InSbSeTe2 (C2)

This crystal was modelled from BiSbSeTe2 (C2; itself made from Sb2Te3 by substitution) by replacing Bi by In.

Method
We optimised the atoms and lattice with plane-wave PBEsol in VASP, keeping the symmetry. We then ran r2SCAN (VASP) on the result. For comparison we relaxed it with the machine-learned potential SevenNet-l3i5.

Computing times, on virtual CPUs of a shared Intel Xeon server
Method | k-points | One run
PBEsol (VASP) | 5×5×5 | 5 min on 1 CPU
r2SCAN (VASP) | 5×5×5 | 5.7 min on 2 CPUs
SevenNet-l3i5 | n/a | under 1 s on 1 CPU
One run is the wall time to compute the 10-atom cell from scratch, at fixed geometry with those k-points, plus any analysis of its bands, orbitals and charges, which differs between methods.

The cell's proportions changed by 35% as it relaxed. The density of states is a broadened average over interpolated bands, and can be 20% or more from the value at the Fermi level itself.

Structure
The crystal is monoclinic, C2 (No. 5), with a = 11.279 Å, b = 7.270 Å, c = 7.436 Å, β = 91.1°. Its sites are Se 4c (0.1802, 0.969, 0.248); Sb 4c (0.3325, 0.859, 0.009); Te 4c (0.3438, 0.471, 0.256), 2b (0, 0.413, 1/2), 2a (0, 0.657, 0); In 4c (0.3136, 0.166, 0.506).

Stability
At 0 K, SevenNet-l3i5 finds a vibration that is very soft or unstable.

Properties
Method | Formation energy (eV/atom) | Volume per atom (Å³) | Density of states at E_F (states/eV per atom)
PBEsol | −0.137 | 30.48 | 0.18
SevenNet-l3i5 | −0.188 | 34.70 | n/a
r2SCAN | n/a | n/a | 0.09

It has no band gap in PBEsol.